Relaxed structures: Ga4NAs3

One point defect at a time was put into Ga4NAs3: Ga vacancy (next to 2 N); Ga interstitial; Li interstitial. The perfect cell has 32 atoms. Its lattice was held, and the atoms relaxed.

Ga4NAs3 (Amm2), relaxed in r2SCAN:
{"group": "Amm2", "cell": {"a": 3.814, "b": 7.642, "c": 10.767}, "sites": [["As", "2b", 0.5, 0, 0.6285], ["As", "4d", 0, 0.249, 0.8737], ["Ga", "2a", 0, 0, 0.0241], ["Ga", "2a", 0, 0, 0.4994], ["Ga", "4e", 0.5, 0.2177, 0.2362], ["N", "2b", 0.5, 0, 0.1282]]}

Ga4NAs3 (Amm2), relaxed in PBEsol:
{"group": "Amm2", "cell": {"a": 3.802, "b": 7.641, "c": 10.746}, "sites": [["As", "2b", 0.5, 0, 0.6288], ["As", "4d", 0, 0.2469, 0.8737], ["Ga", "2a", 0, 0, 0.0266], ["Ga", "2a", 0, 0, 0.4979], ["Ga", "4e", 0.5, 0.2168, 0.2358], ["N", "2b", 0.5, 0, 0.1278]]}

Ga4NAs3 (Amm2), relaxed in r2SCAN+D3(BJ)-ATM:
{"group": "Amm2", "cell": {"a": 3.798, "b": 7.617, "c": 10.73}, "sites": [["As", "2b", 0.5, 0, 0.6286], ["As", "4d", 0, 0.2485, 0.8738], ["Ga", "2a", 0, 0, 0.0244], ["Ga", "2a", 0, 0, 0.4991], ["Ga", "4e", 0.5, 0.2178, 0.2362], ["N", "2b", 0.5, 0, 0.1279]]}

A neutral Ga vacancy (next to 2 N) in Ga4NAs3 (Amm2), 32-atom cell, relaxed in r2SCAN:
{"group": "Imm2", "cell": {"a": 7.642, "b": 15.256, "c": 10.767}, "sites": [["As", "4c", 0.2274, 0, 0.8753], ["As", "4c", 0.2498, 0.5, 0.8643], ["As", "4d", 0, 0.1252, 0.6252], ["As", "4d", 0, 0.3751, 0.6259], ["As", "8e", 0.2384, 0.2456, 0.8769], ["Ga", "2a", 0, 0, 0.4932], ["Ga", "2b", 0, 0.5, 0.0198], ["Ga", "2b", 0, 0.5, 0.4889], ["Ga", "4d", 0, 0.2502, 0.4925], ["Ga", "4d", 0, 0.2569, 0.0355], ["Ga", "8e", 0.2118, 0.1327, 0.2347], ["Ga", "8e", 0.2132, 0.3809, 0.2349], ["N", "4d", 0, 0.1609, 0.1504], ["N", "4d", 0, 0.3809, 0.1236]]}

A neutral Ga vacancy (next to 2 N) in Ga4NAs3 (Amm2), 32-atom cell, relaxed in PBEsol:
{"group": "Imm2", "cell": {"a": 7.641, "b": 15.207, "c": 10.746}, "sites": [["As", "4c", 0.2205, 0, 0.1224], ["As", "4c", 0.2486, 0.5, 0.1358], ["As", "4d", 0, 0.1254, 0.3738], ["As", "4d", 0, 0.376, 0.3748], ["As", "8e", 0.2368, 0.2455, 0.1234], ["Ga", "2a", 0, 0, 0.507], ["Ga", "2b", 0, 0.5, 0.5161], ["Ga", "2b", 0, 0.5, 0.9794], ["Ga", "4d", 0, 0.2502, 0.5085], ["Ga", "4d", 0, 0.2578, 0.9633], ["Ga", "8e", 0.2118, 0.1327, 0.7658], ["Ga", "8e", 0.2127, 0.3818, 0.7644], ["N", "4d", 0, 0.1605, 0.8503], ["N", "4d", 0, 0.3815, 0.876]]}

A neutral Ga interstitial in Ga4NAs3 (Amm2), 32-atom cell, relaxed in r2SCAN:
33
Lattice="0 -7.6422 0 7.6282 -3.8211 5.3834 -7.6282 3.8211 5.3834" pbc="T T T"
N 1.356 -7.642 1.33
As 1.804 -3.821 1.322
Ga -2.026 -5.988 2.424
Ga 1.731 -5.994 2.439
Ga -2.026 -1.654 2.424
Ga 1.731 -1.648 2.439
As 3.757 -9.507 3.806
As 3.757 -5.777 3.806
As -0.106 -5.667 3.979
As -0.106 -1.975 3.979
As -3.871 -1.918 3.992
As -3.871 1.918 3.992
Ga -5.415 -3.821 4.902
Ga -2.332 -3.821 4.906
Ga 3.755 -7.642 5.242
Ga -0.055 0 5.276
Ga 3.756 -3.821 5.436
Ga -3.874 0 5.399
Ga 0.325 -3.821 5.635
Ga 7.187 -3.821 5.636
N 2.03 -3.821 6.633
N 5.483 -3.821 6.634
As 1.869 -7.642 6.671
As 5.641 -7.642 6.671
N -1.47 -3.821 6.715
As -1.923 0 6.705
Ga -1.845 -5.469 7.823
Ga 1.912 -5.475 7.806
Ga -1.845 -2.173 7.823
Ga 1.912 -2.167 7.806
As -0.008 -5.797 9.363
As -0.008 -1.845 9.363
Ga -0.063 -3.821 10.66

A neutral Ga interstitial in Ga4NAs3 (Amm2), 32-atom cell, relaxed in PBEsol:
33
Lattice="0 -7.6413 0 7.6034 -3.8207 5.3732 -7.6034 3.8207 5.3732" pbc="T T T"
N 1.336 -7.641 1.316
As 1.795 -3.821 1.342
Ga -2.035 -5.996 2.419
Ga 1.717 -6.008 2.427
Ga -2.035 -1.646 2.419
Ga 1.717 -1.633 2.427
As 3.744 -9.502 3.791
As 3.744 -5.781 3.791
As -0.114 -5.654 3.977
As -0.114 -1.987 3.977
As -3.859 -1.925 4.009
As -3.859 1.925 4.009
Ga -5.435 -3.821 4.839
Ga -2.283 -3.821 4.835
Ga 3.745 -7.641 5.239
Ga -0.057 0 5.267
Ga 3.744 -3.821 5.411
Ga -3.859 0 5.41
Ga 0.34 -3.821 5.64
Ga 7.147 -3.821 5.639
N 2.047 -3.821 6.619
N 5.441 -3.821 6.618
As 1.862 -7.641 6.677
As 5.627 -7.641 6.677
N -1.453 -3.821 6.687
As -1.91 0 6.716
Ga -1.833 -5.454 7.799
Ga 1.919 -5.467 7.793
Ga -1.833 -2.188 7.799
Ga 1.919 -2.174 7.793
As -0.001 -5.808 9.35
As -0.001 -1.834 9.35
Ga -0.058 -3.821 10.64

A neutral Li interstitial in Ga4NAs3 (Amm2), 32-atom cell, relaxed in r2SCAN:
33
Lattice="0 -7.6422 0 7.6282 -3.8211 5.3834 -7.6282 3.8211 5.3834" pbc="T T T"
Ga -0.312 0.003 0.378
As 1.86 -3.818 1.415
N 1.356 -7.639 1.457
Ga -1.972 -5.98 2.511
Ga 1.734 -6.021 2.51
Ga -1.972 -1.656 2.511
Ga 1.734 -1.615 2.51
As 3.743 -5.762 3.918
As 3.743 -1.874 3.918
As -0.074 -5.668 4.067
As -0.074 -1.968 4.067
As -3.806 -1.899 4.065
As -3.806 1.905 4.065
Li -5.456 -3.818 5.01
Ga -2.593 -3.818 5.108
Ga 3.808 -7.639 5.328
Ga -0.026 0.003 5.352
Ga -3.823 0.003 5.477
Ga 3.767 -3.818 5.558
Ga 0.249 -3.818 5.716
As 1.905 -7.639 6.731
As 5.695 -7.639 6.742
N 5.55 -3.818 6.715
N -1.58 -3.818 6.789
N 1.986 -3.818 6.787
As -1.885 0.003 6.792
Ga -1.872 -5.487 7.938
Ga 1.901 -5.519 7.931
Ga -1.872 -2.149 7.938
Ga 1.901 -2.117 7.931
As -0.016 -5.77 9.444
As -0.016 -1.866 9.444
Ga -0.001 -3.818 10.753

A neutral Li interstitial in Ga4NAs3 (Amm2), 32-atom cell, relaxed in PBEsol:
33
Lattice="0 -7.6413 0 7.6034 -3.8207 5.3732 -7.6034 3.8207 5.3732" pbc="T T T"
Ga -0.311 0.003 0.341
As -1.935 -3.818 1.373
As 1.841 -3.818 1.43
N 1.305 -7.638 1.482
Ga -2.007 -6.007 2.472
Ga 1.68 -6.019 2.523
Ga -2.007 -1.628 2.472
Ga 1.68 -1.616 2.523
As 3.708 -5.763 3.9
As 3.708 -1.873 3.9
As -3.796 -5.724 4.068
As -0.131 -5.614 4.09
As -0.131 -2.021 4.09
As -3.796 -1.911 4.068
Ga -2.336 -3.818 4.913
Li -5.304 -3.818 5.138
Ga 3.785 -7.638 5.317
Ga -0.059 0.003 5.321
Ga 3.749 -3.818 5.533
Ga -3.821 0.003 5.462
Ga 0.318 -3.818 5.795
As 1.875 -7.638 6.709
N 5.517 -3.818 6.653
N -1.535 -3.818 6.766
N 2.036 -3.818 6.805
As -1.893 0.003 6.798
Ga -1.878 -5.459 7.896
Ga 1.914 -5.527 7.936
Ga -1.878 -2.176 7.896
Ga 1.914 -2.108 7.936
As -0.031 -5.769 9.415
As -0.031 -1.867 9.415
Ga -0.012 -3.818 10.728

A neutral Li interstitial in Ga4NAs3 (Amm2), 32-atom cell, relaxed in r2SCAN+D3(BJ)-ATM:
33
Lattice="0 -7.6168 0 7.5953 -3.8084 5.3651 -7.5953 3.8084 5.3651" pbc="T T T"
Ga -0.311 0.003 0.37
N 1.351 -7.614 1.448
As 1.851 -3.805 1.416
Ga -1.968 -5.963 2.501
Ga 1.726 -6.002 2.501
Ga -1.968 -1.648 2.501
Ga 1.726 -1.609 2.501
As 3.724 -5.741 3.905
As 3.724 -1.87 3.905
As -0.078 -5.644 4.055
As -0.078 -1.966 4.055
As -3.791 -1.894 4.055
As -3.791 1.9 4.055
Li -5.425 -3.805 4.991
Ga -2.564 -3.805 5.074
Ga 3.792 -7.614 5.31
Ga -0.027 0.003 5.332
Ga 3.75 -3.805 5.538
Ga -3.807 0.003 5.462
Ga 0.254 -3.805 5.702
As 1.896 -7.614 6.71
As 5.669 -7.614 6.724
N 5.522 -3.805 6.686
N -1.571 -3.805 6.765
N 1.984 -3.805 6.765
As -1.876 0.003 6.773
Ga -1.866 -5.466 7.909
Ga 1.894 -5.501 7.907
Ga -1.866 -2.144 7.909
Ga 1.894 -2.109 7.907
As -0.018 -5.752 9.412
As -0.018 -1.859 9.412
Ga -0.002 -3.805 10.718
